Relaxed structures: Pd4SiGe

Hydrostatic pressure was applied to Pd4SiGe. The atoms and the lattice relaxed at each pressure.

Pd4SiGe (P-6m2), at 3 GPa, relaxed in PBEsol (Quantum ESPRESSO):
{"group": "P-6m2", "cell": {"a": 4.195, "c": 5.528}, "sites": [["Ge", "1f", "2/3", "1/3", 0.5], ["Pd", "1b", 0, 0, 0.5], ["Pd", "1e", "2/3", "1/3", 0], ["Pd", "2h", "1/3", "2/3", 0.2469], ["Si", "1a", 0, 0, 0]]}

Pd4SiGe (P-6m2), at 6 GPa, relaxed in PBEsol (Quantum ESPRESSO):
{"group": "P-6m2", "cell": {"a": 4.182, "c": 5.485}, "sites": [["Ge", "1f", "2/3", "1/3", 0.5], ["Pd", "1b", 0, 0, 0.5], ["Pd", "1e", "2/3", "1/3", 0], ["Pd", "2h", "1/3", "2/3", 0.247], ["Si", "1a", 0, 0, 0]]}

Pd4SiGe (P-6m2), at 9 GPa, relaxed in PBEsol (Quantum ESPRESSO):
{"group": "P-6m2", "cell": {"a": 4.168, "c": 5.447}, "sites": [["Ge", "1f", "2/3", "1/3", 0.5], ["Pd", "1b", 0, 0, 0.5], ["Pd", "1e", "2/3", "1/3", 0], ["Pd", "2h", "1/3", "2/3", 0.2472], ["Si", "1a", 0, 0, 0]]}
